Relaxed structures: In2Sn5

A uniaxial stress strained In2Sn5 along [100]. Positive strain is tensile. Indices refer to the conventional cell of the ordered crystal (C2/m). On the tetragonal axes of the simpler crystal in which In and Sn aren't told apart, [100] is of the type <110>. The atoms and the rest of the lattice relaxed, so that the only stress is the imposed one.

In2Sn5 (C2/m), -1% uniaxial strain along [100], relaxed in PBE (VASP):
{"group": "C2/m", "cell": {"a": 4.778, "b": 4.395, "c": 18.78, "beta": 93.99}, "sites": [["In", "4i", 0.0954, 0.5, 0.1397], ["Sn", "2a", 0, 0, 0], ["Sn", "4i", 0.1454, 0.5, 0.4258], ["Sn", "4i", 0.225, 0, 0.2817]]}

In2Sn5 (C2/m), +1% uniaxial strain along [100], relaxed in PBE (VASP):
{"group": "C2/m", "cell": {"a": 4.876, "b": 4.321, "c": 18.735, "beta": 93.53}, "sites": [["In", "4i", 0.1004, 0.5, 0.1395], ["Sn", "2a", 0, 0, 0], ["Sn", "4i", 0.1477, 0.5, 0.4255], ["Sn", "4i", 0.2287, 0, 0.2818]]}

In2Sn5 (C2/m), +2% uniaxial strain along [100], relaxed in PBE (VASP):
{"group": "C2/m", "cell": {"a": 4.924, "b": 4.287, "c": 18.73, "beta": 93.39}, "sites": [["In", "4i", 0.1016, 0.5, 0.1394], ["Sn", "2a", 0, 0, 0], ["Sn", "4i", 0.1492, 0.5, 0.4254], ["Sn", "4i", 0.2283, 0, 0.282]]}

In2Sn5 (C2/m), +2% uniaxial strain along [100], other dimensions held, relaxed in PBE (VASP):
{"group": "C2/m", "cell": {"a": 4.924, "b": 4.356, "c": 18.756, "beta": 93.81}, "sites": [["In", "4i", 0.1001, 0.5, 0.1394], ["Sn", "2a", 0, 0, 0], ["Sn", "4i", 0.1482, 0.5, 0.4255], ["Sn", "4i", 0.2296, 0, 0.2819]]}
